Relaxed structures: Ta4Cr3

In Ta4Cr3, a fraction x of the Ta atoms was replaced by Nb. Every composition used one cell of 7 atoms with 4 of these sites, and the atoms and the lattice relaxed.

Ta4Cr3 (P6/mmm), relaxed in PBEsol:
{"group": "P6/mmm", "cell": {"a": 4.842, "c": 5.193}, "sites": [["Cr", "3g", 0, 0.5, 0.5], ["Ta", "2c", "1/3", "2/3", 0], ["Ta", "2e", 0, 0, 0.2481]]}

Ta4Cr3 (P6/mmm), relaxed in HSE06:
{"group": "P6/mmm", "cell": {"a": 4.834, "c": 5.272}, "sites": [["Cr", "3g", 0, 0.5, 0.5], ["Ta", "2c", "1/3", "2/3", 0], ["Ta", "2e", 0, 0, 0.2485]]}

Ta4Cr3 (P6/mmm), relaxed in HISS:
{"group": "P6/mmm", "cell": {"a": 4.802, "c": 5.308}, "sites": [["Cr", "3g", 0, 0.5, 0.5], ["Ta", "2c", "1/3", "2/3", 0], ["Ta", "2e", 0, 0, 0.2479]]}

Ta3NbCr3 (P-6m2), relaxed in PBEsol:
{"group": "P-6m2", "cell": {"a": 4.84, "c": 5.207}, "sites": [["Cr", "3k", 0.1669, 0.3337, 0.5], ["Nb", "1a", 0, 0, 0], ["Ta", "1c", "1/3", "2/3", 0], ["Ta", "2i", "2/3", "1/3", 0.2484]]}

Ta3NbCr3 (P-6m2), relaxed in HSE06:
{"group": "P-6m2", "cell": {"a": 4.827, "c": 5.291}, "sites": [["Cr", "3k", 0.1668, 0.3337, 0.5], ["Nb", "1a", 0, 0, 0], ["Ta", "1c", "1/3", "2/3", 0], ["Ta", "2i", "2/3", "1/3", 0.2487]]}

Ta3NbCr3 (P-6m2), relaxed in HISS:
{"group": "P-6m2", "cell": {"a": 4.794, "c": 5.328}, "sites": [["Cr", "3k", 0.1668, 0.3337, 0.5], ["Nb", "1a", 0, 0, 0], ["Ta", "1c", "1/3", "2/3", 0], ["Ta", "2i", "2/3", "1/3", 0.2485]]}

Ta2Nb2Cr3 (P3m1), relaxed in PBEsol:
{"group": "P3m1", "cell": {"a": 4.849, "c": 5.179}, "sites": [["Cr", "3d", 0.0004, 0.5002, 0.5006], ["Nb", "1a", 0, 0, 0.2481], ["Nb", "1c", "2/3", "1/3", 0.9987], ["Ta", "1a", 0, 0, 0.7528], ["Ta", "1b", "1/3", "2/3", 0.9985]]}

Ta2Nb2Cr3 (P3m1), relaxed in HSE06:
{"group": "P3m1", "cell": {"a": 4.837, "c": 5.259}, "sites": [["Cr", "3d", 0.0003, 0.5001, 0.5007], ["Nb", "1a", 0, 0, 0.2482], ["Nb", "1c", "2/3", "1/3", 0.9988], ["Ta", "1a", 0, 0, 0.7523], ["Ta", "1b", "1/3", "2/3", 0.9987]]}

Ta2Nb2Cr3 (P3m1), relaxed in HISS:
{"group": "P3m1", "cell": {"a": 4.798, "c": 5.31}, "sites": [["Cr", "3d", 0.0003, 0.5002, 0.5007], ["Nb", "1a", 0, 0, 0.2479], ["Nb", "1c", "2/3", "1/3", 0.9988], ["Ta", "1a", 0, 0, 0.7527], ["Ta", "1b", "1/3", "2/3", 0.9986]]}

TaNb3Cr3 (P6mm), relaxed in PBEsol:
{"group": "P6mm", "cell": {"a": 4.846, "c": 5.193}, "sites": [["Cr", "3c", 0, 0.5, 0.5007], ["Nb", "1a", 0, 0, 0.2483], ["Nb", "2b", "1/3", "2/3", 0.9986], ["Ta", "1a", 0, 0, 0.7525]]}

TaNb3Cr3 (P6mm), relaxed in HSE06:
{"group": "P6mm", "cell": {"a": 4.827, "c": 5.284}, "sites": [["Cr", "3c", 0, 0.5, 0.5007], ["Nb", "1a", 0, 0, 0.2483], ["Nb", "2b", "1/3", "2/3", 0.9987], ["Ta", "1a", 0, 0, 0.7522]]}

TaNb3Cr3 (P6mm), relaxed in HISS:
{"group": "P6mm", "cell": {"a": 4.786, "c": 5.343}, "sites": [["Cr", "3c", 0, 0.5, 0.5008], ["Nb", "1a", 0, 0, 0.2484], ["Nb", "2b", "1/3", "2/3", 0.9986], ["Ta", "1a", 0, 0, 0.7522]]}

Nb4Cr3 (P6/mmm), relaxed in PBEsol:
{"group": "P6/mmm", "cell": {"a": 4.856, "c": 5.164}, "sites": [["Cr", "3g", 0, 0.5, 0.5], ["Nb", "2c", "1/3", "2/3", 0], ["Nb", "2e", 0, 0, 0.2469]]}

Nb4Cr3 (P6/mmm), relaxed in HSE06:
{"group": "P6/mmm", "cell": {"a": 4.847, "c": 5.224}, "sites": [["Cr", "3g", 0, 0.5, 0.5], ["Nb", "2c", "1/3", "2/3", 0], ["Nb", "2e", 0, 0, 0.2463]]}

Nb4Cr3 (P6/mmm), relaxed in HISS:
{"group": "P6/mmm", "cell": {"a": 4.792, "c": 5.318}, "sites": [["Cr", "3g", 0, 0.5, 0.5], ["Nb", "2c", "1/3", "2/3", 0], ["Nb", "2e", 0, 0, 0.2467]]}
